Orthorhombic SrCuSi2 from first principles

This crystal was modelled from BaCuSn2 (Cmcm) by replacing Sn by Si, then replacing Ba by Sr.

How was it computed?
r2SCAN: meta-GGA DFT (our DFT code), gave the structure
HSE06: hybrid DFT (our DFT code), relaxed for itself
PBEsol: plane-wave DFT (our DFT code), relaxed for itself
MACE-MPA-0: machine-learned potential, relaxed for itself

Computing times, on virtual CPUs of a shared AMD EPYC server
Method | k-points | One run
r2SCAN (our DFT code) | 9×8×8 | 82 s on 1 CPU
r2SCAN (GPAW) | 9×8×8 | not given
PBEsol (our DFT code) | 9×8×8 | 44 s on 1 CPU
SCAN+rVV10 (VASP) | 9×8×8 | not given
r2SCAN+D4 (our DFT code) | 9×8×8 | 45 s on 1 CPU
HSE06 (our DFT code) | 9×8×8 | 48 s on 12 CPUs
MACE-MPA-0 | n/a | under 1 s on 1 CPU
One run is the wall time to compute the 8-atom cell from scratch, at fixed geometry with those k-points, plus any analysis of its bands, orbitals and charges, which differs between methods.

HSE06 tends to make a metal's bands too wide and its moments too large, so a GGA is often nearer to measurement. The density of states is a broadened average over interpolated bands, and can be 20% or more from the value at the Fermi level itself.

What does the calculation predict?
Formation energy (eV/atom): r2SCAN gives −0.378, HSE06 gives −0.321, PBEsol gives −0.410, MACE-MPA-0 gives −0.354
Volume per atom (Å³): r2SCAN gives 19.15, HSE06 gives 19.25, PBEsol gives 18.61, MACE-MPA-0 gives 19.37
Density of states within 0.4 eV of E_F (states/eV per atom): r2SCAN gives 0.32, HSE06 gives 0.25, PBEsol gives 0.35

It has no band gap in r2SCAN. It has none in HSE06 either.

What is known of its stability?
At 0 K, MACE-MPA-0 finds it unstable, with imaginary vibration at the zone centre (down to 45i cm⁻¹).

Where are the atoms?
{"space_group": "Cmcm (No. 63)", "abc_angstrom": [4.327, 17.576, 4.029], "angles": [90, 90, 90], "sites": [["Cu", "4c", 0, 0.6761, 0.25], ["Si", "4c", 0, 0.5375, 0.25], ["Si", "4c", 0, 0.2496, 0.25], ["Sr", "4c", 0, 0.1069, 0.75]]}